Crystal record: Mg2CrMnF10 (P21/c)

The starting structure is that of CdMnF5 (P21/c), with the Mn on one of its sites replaced by Cr, and Cd replaced by Mg.

Method
VASP relaxed the atoms and the lattice in PBE+U, with PBE PAW potentials (F, Mg, Cr_pv, Mn_pv), a 520 eV cutoff, Gaussian smearing of 0.05 eV, U = 3.7 eV on Cr d, U = 3.9 eV on Mn d and 3×4×3 k-points along the computed cell's own vectors. r2SCAN was run once at that geometry, with no U, from the same starting spins. Its potential for Cr has the 3p shell in the core. The spins are collinear and spin–orbit coupling is left out, so no moment has an orbital part. An atom's moment is the part within a sphere round it, so the atoms' moments needn't add up to the cell's. In a test, such moments on V to Ni lay typically 0.2 to 0.4 μB from measured ordered moments. In a test, a search of spin orders like the one below ended with antiparallel spins for three in four known antiferromagnets, and with parallel ones for seven in eight ferromagnets.

Computing times, on virtual CPUs of a shared server
Method | k-points | Work | Runs | Total CPU time
PBE+U (VASP) | 3×4×3 | 1 cell of 28 atoms, relaxed | 4 | 3.4 h
r2SCAN (VASP) | 3×4×3 | 1 cell of 28 atoms, fixed geometry | 1 | 1.8 h
A total includes any relaxation, mostly from another method's geometry, and further runs for band edges, spin states, other properties or references, whose cells and meshes can differ.

The PBE+U formation energy is against the pure elements, each relaxed by the same method but with no U on Cr or Mn. It includes the fitted corrections of Wang et al. (2021) that the Materials Project uses: −0.462 eV for each F, −1.999 eV for each Cr and −1.668 eV for each Mn. In a test on known compounds, such values lay typically 0.05 eV per atom from measured enthalpies, and over 0.18 in one case of ten. It doesn't show whether the crystal is stable against other compounds.

Structure
The crystal is monoclinic, P21/c (No. 14), with a = 7.674 Å, b = 6.116 Å, c = 8.530 Å, β = 116.3°. These and the sites are of the conventional cell, and the computed one has 28 atoms.

Element | Site | Position | Spin moment in PBE+U (μB) | Spin moment in r2SCAN (μB)
F | 4e | 0.0945, 0.7025, 0.0218 | 0.00 | 0.01
F | 4e | 0.2335, 0.3652, 0.4973 | 0.03 | 0.04
F | 4e | 0.5510, 0.3044, 0.0201 | 0.00 | 0.01
F | 4e | 0.1207, 0.0350, 0.2495 | 0.01 | 0.02
F | 4e | 0.3994, 0.4686, 0.2587 | 0.01 | 0.02
Mg | 4e | 0.2609, 0.0267, 0.4997 | 0.00 | 0.00
Cr | 2a | 0, 0, 0 | 2.91 | 2.87
Mn | 2b | 1/2, 0, 0 | 3.82 | 3.75

Results
Net spin moment of the 28-atom cell: PBE+U gives 14.00 μB, r2SCAN gives 14.00 μB
Formation energy: PBE+U gives −3.287 eV/atom
Volume: PBE+U gives 12.82 Å³ per atom

In PBE+U the state given has parallel spins, and a gap at the computed k-points. Its spins started with sizes of 4 μB on Cr and 5 μB on Mn. The crystal was first relaxed from a start with parallel spins, and two other patterns of signs were then tried at that geometry. The first state is the one given. The nearest other had antiparallel spins that cancel, and lay within 1 meV per atom of Cr or Mn of it, above or below. So small a difference leaves the true order open. The relaxation kept the symmetry of the atoms and their starting spins. Any distortions of under 0.02 Å were then averaged out.